HfZr2VO8 (I-42m)

HfZr2VO8 was modelled from HfZr2TiO8 (I-42m; itself made from Zr3TiO8 by substitution) by replacing Ti by V.

We optimised the atoms and lattice with plane-wave PBEsol in VASP, keeping the symmetry. For comparison we relaxed it with the machine-learned potential PET-OMat-S.

Computing times, on virtual CPUs of a shared server
Method | k-points | One run
PBEsol (VASP) | 8×8×8 | 4.7 min on 6 CPUs
PET-OMat-S | n/a | under 1 s on 1 CPU
One run is the wall time to compute the 12-atom cell from scratch, at fixed geometry with those k-points, plus any analysis of its bands, orbitals and charges, which differs between methods.

A machine-learned potential finds that this structure, once disturbed, distorts and gains at least 10 meV per atom. The density of states is a broadened average over interpolated bands, and can be 20% or more from the value at the Fermi level itself. The orbitals' densities at the program's own Fermi level add up to more than the PBEsol density of states. Two such values in three are over 10% too low, and some by half. PBEsol often misses the gap of magnetic compounds like this one. Bulk HfZr2VO8 was computed with parallel spins. At its relaxed geometry under PBEsol, one antiparallel start ends about 15 meV per magnetic atom higher, and no other order was tried.

Formation energy (eV/atom): PBEsol gives −3.261
Spin moment per atom (μB): PBEsol gives 0.08
Volume per atom (Å³): PBEsol gives 10.80, PET-OMat-S gives 11.25
Density of states within 0.4 eV of E_F (states/eV per atom): PBEsol gives 0.21

It has no band gap in PBEsol, and the states at the Fermi level are mainly V d.

At 0 K, PET-OMat-S finds it unstable against strain.

{"space_group": "I-42m (No. 121)", "abc_angstrom": [5.001, 5.001, 10.365], "angles": [90, 90, 90], "sites": [["O", "8i", 0.202, 0.202, 0.3432], ["O", "8i", 0.2208, 0.2208, 0.0896], ["V", "2a", 0, 0, 0], ["Zr", "4d", 0, 0.5, 0.25], ["Hf", "2b", 0, 0, 0.5]]}